Relaxed structures: TiPtGe

In TiPtGe, one Ti atom in 8 was replaced by Na, Mg or Au. All runs used one cell of 24 atoms, in which the atoms and the lattice relaxed.

Na substituting for Ti in TiPtGe (F-43m), 1 in 8, relaxed in r2SCAN (VASP):
{"group": "F-43m", "cell": {"a": 11.958}, "sites": [["Ge", "4c", 0.25, 0.25, 0.25], ["Ge", "4d", 0.25, 0.25, 0.75], ["Ge", "24f", 0, 0, 0.251], ["Na", "4a", 0, 0, 0], ["Pt", "16e", 0.125, 0.125, 0.625], ["Pt", "16e", 0.13, 0.13, 0.13], ["Ti", "4b", 0, 0, 0.5], ["Ti", "24g", 0.0028, 0.25, 0.75]]}

Na substituting for Ti in TiPtGe (F-43m), 1 in 8, relaxed in PBEsol (GPAW):
{"group": "F-43m", "cell": {"a": 11.903}, "sites": [["Ge", "4c", 0.25, 0.25, 0.25], ["Ge", "4d", 0.25, 0.25, 0.75], ["Ge", "24f", 0, 0, 0.251], ["Na", "4a", 0, 0, 0], ["Pt", "16e", 0.125, 0.125, 0.625], ["Pt", "16e", 0.1298, 0.1298, 0.1298], ["Ti", "4b", 0, 0, 0.5], ["Ti", "24g", 0.0028, 0.25, 0.75]]}

Mg substituting for Ti in TiPtGe (F-43m), 1 in 8, relaxed in r2SCAN (VASP):
{"group": "F-43m", "cell": {"a": 11.93}, "sites": [["Ge", "4c", 0.25, 0.25, 0.25], ["Ge", "4d", 0.25, 0.25, 0.75], ["Ge", "24f", 0, 0, 0.249], ["Mg", "4a", 0, 0, 0], ["Pt", "16e", 0.1248, 0.1248, 0.6248], ["Pt", "16e", 0.1281, 0.1281, 0.1281], ["Ti", "4b", 0, 0, 0.5], ["Ti", "24g", 0.0012, 0.25, 0.75]]}

Mg substituting for Ti in TiPtGe (F-43m), 1 in 8, relaxed in PBEsol (GPAW):
{"group": "F-43m", "cell": {"a": 11.877}, "sites": [["Ge", "4c", 0.25, 0.25, 0.25], ["Ge", "4d", 0.25, 0.25, 0.75], ["Ge", "24f", 0, 0, 0.2494], ["Mg", "4a", 0, 0, 0], ["Pt", "16e", 0.1248, 0.1248, 0.6248], ["Pt", "16e", 0.1281, 0.1281, 0.1281], ["Ti", "4b", 0, 0, 0.5], ["Ti", "24g", 0.0012, 0.25, 0.75]]}

Au substituting for Ti in TiPtGe (F-43m), 1 in 8, relaxed in r2SCAN (VASP):
{"group": "F-43m", "cell": {"a": 11.959}, "sites": [["Au", "4a", 0, 0, 0], ["Ge", "4c", 0.25, 0.25, 0.25], ["Ge", "4d", 0.25, 0.25, 0.75], ["Ge", "24f", 0, 0, 0.2518], ["Pt", "16e", 0.1252, 0.1252, 0.6252], ["Pt", "16e", 0.1292, 0.1292, 0.1292], ["Ti", "4b", 0, 0, 0.5], ["Ti", "24g", 0.0018, 0.25, 0.75]]}

Au substituting for Ti in TiPtGe (F-43m), 1 in 8, relaxed in PBEsol (GPAW):
{"group": "F-43m", "cell": {"a": 11.901}, "sites": [["Au", "4a", 0, 0, 0], ["Ge", "4c", 0.25, 0.25, 0.25], ["Ge", "4d", 0.25, 0.25, 0.75], ["Ge", "24f", 0, 0, 0.2515], ["Pt", "16e", 0.1251, 0.1251, 0.6251], ["Pt", "16e", 0.1291, 0.1291, 0.1291], ["Ti", "4b", 0, 0, 0.5], ["Ti", "24g", 0.0017, 0.25, 0.75]]}
